Relaxed structures: InGa2Al3N6

In InGa2Al3N6, every N atom was replaced by P, As or Sb. Each began in the structure of InGa2Al3N6, and the atoms and the lattice relaxed within its symmetry.

InGa2Al3N6 (P31m), relaxed in PBE (VASP):
{"group": "P31m", "cell": {"a": 5.593, "c": 5.239}, "sites": [["Al", "3c", 0, 0.34, 0.0011], ["Ga", "2b", "1/3", "2/3", 0.5007], ["In", "1a", 0, 0, 0.5034], ["N", "1a", 0, 0, 0.0848], ["N", "2b", "1/3", "2/3", 0.1199], ["N", "3c", 0, 0.36, 0.6391]]}

InGa2Al3N6 (P31m), relaxed in LAK (VASP):
{"group": "P31m", "cell": {"a": 5.585, "c": 5.229}, "sites": [["Al", "3c", 0, 0.6598, 0.9998], ["Ga", "2b", "1/3", "2/3", 0.499], ["In", "1a", 0, 0, 0.4956], ["N", "1a", 0, 0, 0.9154], ["N", "2b", "1/3", "2/3", 0.8805], ["N", "3c", 0, 0.6397, 0.3602]]}

InGa2Al3P6 (P31m), relaxed in PBE (VASP):
{"group": "P31m", "cell": {"a": 6.817, "c": 6.464}, "sites": [["Al", "3c", 0, 0.3384, 0.0008], ["Ga", "2b", "1/3", "2/3", 0.4992], ["In", "1a", 0, 0, 0.4989], ["P", "1a", 0, 0, 0.1013], ["P", "2b", "1/3", "2/3", 0.1277], ["P", "3c", 0, 0.3528, 0.6312]]}

InGa2Al3P6 (P31m), relaxed in LAK (VASP):
{"group": "P31m", "cell": {"a": 6.821, "c": 6.475}, "sites": [["Al", "3c", 0, 0.3381, 0.0003], ["Ga", "2b", "1/3", "2/3", 0.498], ["In", "1a", 0, 0, 0.501], ["P", "1a", 0, 0, 0.1023], ["P", "2b", "1/3", "2/3", 0.1267], ["P", "3c", 0, 0.3532, 0.6321]]}

InGa2Al3As6 (P31m), relaxed in PBE (VASP):
{"group": "P31m", "cell": {"a": 7.099, "c": 6.738}, "sites": [["Al", "3c", 0, 0.3381, 0.0009], ["As", "1a", 0, 0, 0.1024], ["As", "2b", "1/3", "2/3", 0.1274], ["As", "3c", 0, 0.3515, 0.6312], ["Ga", "2b", "1/3", "2/3", 0.4991], ["In", "1a", 0, 0, 0.4983]]}
